Orthorhombic IrPtCuZn from first principles

IrPtCuZn was derived from CoPtCuZn (Pmm2; itself made from NiPt by substitution) by replacing Co by Ir.

We optimised the atoms and lattice with plane-wave LDA in VASP, keeping the symmetry. For comparison we relaxed it with the machine-learned potential PET-OMat-S.

Computing times, on virtual CPUs of a shared server
Method | k-points | One run
LDA (VASP) | 14×11×7 | 1.9 min on 1 CPU
MS2 (VASP) | 14×11×7 | 7.9 min on 2 CPUs
PET-OMat-S | n/a | under 1 s on 1 CPU
One run is the wall time to compute the 4-atom cell from scratch, at fixed geometry with those k-points, plus any analysis of its bands, orbitals and charges, which differs between methods.

The density of states is a broadened average over interpolated bands, and can be 20% or more from the value at the Fermi level itself. The Fermi velocity is from interpolated bands, which at times puts it 10 to 20% too low.

The crystal is orthorhombic (Pmm2). Its primitive cell in JSON:
{"lattice_angstrom": [[2.668, 0.0, 0.0], [0.0, 0.0, -3.7177], [0.0, 5.3586, 0.0]], "species": ["Ir", "Cu", "Zn", "Pt"], "fractional": [[0.5, 0.5, 0.7402], [0.5, 0.5, 0.2526], [0.0, 0.0, 0.4951], [0.0, 0.0, 0.012]]}

Formation energy (eV/atom): LDA gives −0.070, PET-OMat-S gives −0.085
Volume per atom (Å³): LDA gives 13.29, PET-OMat-S gives 14.07
Bulk modulus (GPa): PET-OMat-S gives 194
Density of states at E_F (states/eV per atom): LDA gives 0.81
Mean Fermi velocity (10⁵ m/s): LDA gives 3.6

It has no band gap in LDA, and the states at the Fermi level are mainly Ir d and Pt d.

At 0 K, PET-OMat-S finds no imaginary vibration in a supercell of 64 atoms.